Cubic LiSbF6 from first principles

LiSbF6 was built from NaSbF6 (Fm-3m) by replacing Na by Li.

We optimised the atoms and lattice with plane-wave PBEsol in VASP, keeping the symmetry. We then ran the hybrid HSE06 (PySCF) on the result. For comparison we relaxed it with WC (Quantum ESPRESSO).

Computing times, on virtual CPUs of a shared Intel Xeon server
Method | k-points | One run
PBEsol (VASP) | 5×5×5 | not given
WC (Quantum ESPRESSO) | 5×5×5 | 2.1 min on 1 CPU
HSE06 (PySCF) | 3×3×3 | not given
One run is the wall time to compute the 8-atom cell from scratch, at fixed geometry with those k-points, plus any analysis of its bands, orbitals and charges, which differs between methods.

A machine-learned potential finds that this structure, once disturbed, distorts and gains at least 6 meV per atom. Spin-orbit coupling is left out of the properties listed below, though the crystal holds Sb.

The crystal is cubic, Fm-3m (No. 225), with a = 7.848 Å. Its sites are F 24e (0, 0, 0.242); Li 4b (0, 0, 1/2); Sb 4a (0, 0, 0). Li has 6 F at 2.02 Å; Sb has 6 F at 1.90 Å.

Property | Method and value
Band gap (eV) | PBEsol gives 4.83, HSE06 gives 6.90, WC gives 4.77
Formation energy (eV/atom) | PBEsol gives −2.551
Volume per atom (Å³) | PBEsol gives 15.10, WC gives 15.49
Mean static permittivity | PBEsol gives 5.0
Bulk modulus (GPa) | PBEsol gives 33
Harmonic-mean electron mass (m_e) | PBEsol gives 1.021, WC gives 1.058
Long-wavelength refractive index | PBEsol gives 1.39
Shear modulus (GPa) | PBEsol gives 16
Debye temperature from elasticity (K) | PBEsol gives 297
Highest TO phonon at Γ (cm⁻¹) | PBEsol gives 654

In PBEsol the gap is direct; the valence edge is mainly F p; the conduction edge is mainly F p and Sb s.

A sample of this composition has been made, with a cell that fits R-3 (quoted by Mazej et al., 2007).

At 0 K, PBEsol finds it unstable, with imaginary vibration at the zone centre (down to 50i cm⁻¹).